Relaxed structures: BaCuO4

In BaCuO4, a fraction x of the Ba atoms was replaced by Sr. Every composition used one cell of 12 atoms with 2 of these sites, and the atoms and the lattice relaxed.

BaCuO4 (P-1), relaxed in HSE06 (VASP):
{"group": "P-1", "cell": {"a": 4.732, "b": 6.089, "c": 6.175, "alpha": 77.04, "beta": 89.75, "gamma": 89.11}, "sites": [["Ba", "2i", 0.244, 0.0738, 0.2281], ["Cu", "2i", 0.1842, 0.3943, 0.656], ["O", "2i", 0.0811, 0.6845, 0.5234], ["O", "2i", 0.2552, 0.1087, 0.7859], ["O", "2i", 0.3288, 0.6232, 0.0737], ["O", "2i", 0.4944, 0.5082, 0.7969]]}

BaCuO4 (P-1), relaxed in PBEsol (VASP):
{"group": "P-1", "cell": {"a": 4.736, "b": 6.047, "c": 6.069, "alpha": 76.97, "beta": 88.97, "gamma": 89.17}, "sites": [["Ba", "2i", 0.2431, 0.0734, 0.2299], ["Cu", "2i", 0.1882, 0.3934, 0.6549], ["O", "2i", 0.0829, 0.6866, 0.5258], ["O", "2i", 0.2585, 0.1024, 0.7831], ["O", "2i", 0.3266, 0.6276, 0.0762], ["O", "2i", 0.4994, 0.506, 0.7897]]}

BaCuO4 (P-1), relaxed in r2SCAN (VASP):
{"group": "P-1", "cell": {"a": 4.738, "b": 6.067, "c": 6.129, "alpha": 76.79, "beta": 89.58, "gamma": 89.4}, "sites": [["Ba", "2i", 0.244, 0.2296, 0.0788], ["Cu", "2i", 0.189, 0.6527, 0.3921], ["O", "2i", 0.0863, 0.527, 0.6831], ["O", "2i", 0.2596, 0.7767, 0.1042], ["O", "2i", 0.3242, 0.0729, 0.628], ["O", "2i", 0.4976, 0.2113, 0.4975]]}

SrCuO4 (P-1), relaxed in HSE06 (VASP):
{"group": "P-1", "cell": {"a": 4.53, "b": 5.705, "c": 6.265, "alpha": 78.3, "beta": 88.44, "gamma": 87.06}, "sites": [["Cu", "2i", 0.1874, 0.402, 0.6613], ["O", "2i", 0.0687, 0.7035, 0.5143], ["O", "2i", 0.2636, 0.1084, 0.8122], ["O", "2i", 0.2977, 0.5882, 0.1003], ["O", "2i", 0.4863, 0.5425, 0.7987], ["Sr", "2i", 0.2267, 0.0598, 0.2204]]}
